Relaxed structures: BaSrF2

In BaSrF2, a fraction x of the Ba atoms was replaced by Ca. Every composition used one cell of 12 atoms with 3 of these sites, and the atoms and the lattice relaxed.

BaSrF2 (C2/m), relaxed in r2SCAN (our DFT code):
{"group": "C2/m", "cell": {"a": 7.705, "b": 4.451, "c": 7.104, "beta": 111.17}, "sites": [["Ba", "2a", 0, 0, 0], ["F", "4i", 0.1224, 0.5, 0.8672], ["Sr", "2d", 0, 0.5, 0.5]]}

BaSrF2 (C2/m), relaxed in PBEsol (our DFT code):
{"group": "C2/m", "cell": {"a": 7.597, "b": 4.388, "c": 7.056, "beta": 111.0}, "sites": [["Ba", "2a", 0, 0, 0], ["F", "4i", 0.122, 0.5, 0.8658], ["Sr", "2d", 0, 0.5, 0.5]]}

BaSrF2 (C2/m), relaxed in optPBE-vdW (VASP):
{"group": "C2/m", "cell": {"a": 7.717, "b": 4.457, "c": 7.194, "beta": 110.93}, "sites": [["Ba", "2a", 0, 0, 0], ["F", "4i", 0.1222, 0.5, 0.8666], ["Sr", "2d", 0, 0.5, 0.5]]}

BaSrF2 (C2/m), relaxed in r2SCAN+SOC (our DFT code):
{"group": "C2/m", "cell": {"a": 7.704, "b": 4.451, "c": 7.102, "beta": 111.17}, "sites": [["Ba", "2a", 0, 0, 0], ["F", "4i", 0.1224, 0.5, 0.8672], ["Sr", "2d", 0, 0.5, 0.5]]}

BaSrF2 (C2/m), relaxed in HSE06 (our DFT code):
{"group": "C2/m", "cell": {"a": 7.717, "b": 4.459, "c": 7.144, "beta": 111.07}, "sites": [["Ba", "2a", 0, 0, 0], ["F", "4i", 0.122, 0.5, 0.8658], ["Sr", "2d", 0, 0.5, 0.5]]}

Ba2CaSr3F6 (C2/m), relaxed in PBEsol (our DFT code):
{"group": "C2/m", "cell": {"a": 7.299, "b": 12.63, "c": 7.038, "beta": 110.31}, "sites": [["Ba", "4g", 0, 0.3339, 0], ["Ca", "2a", 0, 0, 0], ["F", "4i", 0.1546, 0.5, 0.8656], ["F", "8j", 0.1062, 0.1522, 0.8666], ["Sr", "2d", 0, 0.5, 0.5], ["Sr", "4h", 0, 0.1623, 0.5]]}

Ba2CaSr3F6 (C2/m), relaxed in optPBE-vdW (VASP):
{"group": "C2/m", "cell": {"a": 7.408, "b": 12.807, "c": 7.192, "beta": 110.2}, "sites": [["Ba", "4g", 0, 0.3339, 0], ["Ca", "2a", 0, 0, 0], ["F", "4i", 0.1554, 0.5, 0.8657], ["F", "8j", 0.1058, 0.152, 0.8667], ["Sr", "2d", 0, 0.5, 0.5], ["Sr", "4h", 0, 0.1624, 0.5]]}

Ba2CaSr3F6 (C2/m), relaxed in r2SCAN+SOC (our DFT code):
{"group": "C2/m", "cell": {"a": 7.398, "b": 12.797, "c": 7.08, "beta": 110.5}, "sites": [["Ba", "4g", 0, 0.3338, 0], ["Ca", "2a", 0, 0, 0], ["F", "4i", 0.1561, 0.5, 0.8673], ["F", "8j", 0.1063, 0.1518, 0.8684], ["Sr", "2d", 0, 0.5, 0.5], ["Sr", "4h", 0, 0.1619, 0.5]]}

Ba2CaSr3F6 (C2/m), relaxed in HSE06 (our DFT code):
{"group": "C2/m", "cell": {"a": 7.42, "b": 12.822, "c": 7.132, "beta": 110.46}, "sites": [["Ba", "4g", 0, 0.3338, 0], ["Ca", "2a", 0, 0, 0], ["F", "4i", 0.156, 0.5, 0.8661], ["F", "8j", 0.1058, 0.1522, 0.8671], ["Sr", "2d", 0, 0.5, 0.5], ["Sr", "4h", 0, 0.1622, 0.5]]}

BaCa2Sr3F6 (C2/m), relaxed in PBEsol (our DFT code):
{"group": "C2/m", "cell": {"a": 7.052, "b": 12.22, "c": 6.974, "beta": 109.66}, "sites": [["Ba", "2b", 0, 0.5, 0], ["Ca", "4g", 0, 0.1666, 0], ["F", "4i", 0.1, 0, 0.8706], ["F", "8j", 0.1352, 0.3214, 0.8706], ["Sr", "2c", 0, 0, 0.5], ["Sr", "4h", 0, 0.3297, 0.5]]}

BaCa2Sr3F6 (C2/m), relaxed in HSE06 (our DFT code):
{"group": "C2/m", "cell": {"a": 7.182, "b": 12.444, "c": 7.03, "beta": 109.89}, "sites": [["Ba", "2b", 0, 0.5, 0], ["Ca", "4g", 0, 0.1665, 0], ["F", "4i", 0.1013, 0, 0.873], ["F", "8j", 0.1358, 0.3217, 0.873], ["Sr", "2c", 0, 0, 0.5], ["Sr", "4h", 0, 0.3296, 0.5]]}

CaSrF2 (C2/m), relaxed in r2SCAN (our DFT code):
{"group": "C2/m", "cell": {"a": 6.902, "b": 3.989, "c": 6.887, "beta": 109.49}, "sites": [["Ca", "2a", 0, 0, 0], ["F", "4i", 0.1269, 0.5, 0.8807], ["Sr", "2d", 0, 0.5, 0.5]]}

CaSrF2 (C2/m), relaxed in PBEsol (our DFT code):
{"group": "C2/m", "cell": {"a": 6.813, "b": 3.935, "c": 6.882, "beta": 109.24}, "sites": [["Ca", "2a", 0, 0, 0], ["F", "4i", 0.1257, 0.5, 0.8768], ["Sr", "2d", 0, 0.5, 0.5]]}

CaSrF2 (C2/m), relaxed in optPBE-vdW (VASP):
{"group": "C2/m", "cell": {"a": 6.913, "b": 3.993, "c": 7.02, "beta": 109.15}, "sites": [["Ca", "2a", 0, 0, 0], ["F", "4i", 0.1258, 0.5, 0.8774], ["Sr", "2d", 0, 0.5, 0.5]]}

CaSrF2 (C2/m), relaxed in r2SCAN+SOC (our DFT code):
{"group": "C2/m", "cell": {"a": 6.901, "b": 3.989, "c": 6.883, "beta": 109.49}, "sites": [["Ca", "2a", 0, 0, 0], ["F", "4i", 0.127, 0.5, 0.8807], ["Sr", "2d", 0, 0.5, 0.5]]}

CaSrF2 (C2/m), relaxed in HSE06 (our DFT code):
{"group": "C2/m", "cell": {"a": 6.925, "b": 4.005, "c": 6.958, "beta": 109.34}, "sites": [["Ca", "2a", 0, 0, 0], ["F", "4i", 0.1263, 0.5, 0.8786], ["Sr", "2d", 0, 0.5, 0.5]]}
